Relaxed structures: K2TaNbS6

In K2TaNbS6, every Nb atom was replaced by V or Bi. Each began in the structure of K2TaNbS6, and the atoms and the lattice relaxed within its symmetry.

K2TaBiS6 (P4/mmm), held on the lattice of K2TaNbS6, relaxed in LDA (VASP):
{"group": "P4/mmm", "cell": {"a": 4.775, "c": 9.552}, "sites": [["Bi", "1b", 0, 0, 0.5], ["K", "2h", 0.5, 0.5, 0.2492], ["S", "2e", 0, 0.5, 0.5], ["S", "2f", 0, 0.5, 0], ["S", "2g", 0, 0, 0.2379], ["Ta", "1a", 0, 0, 0]]}
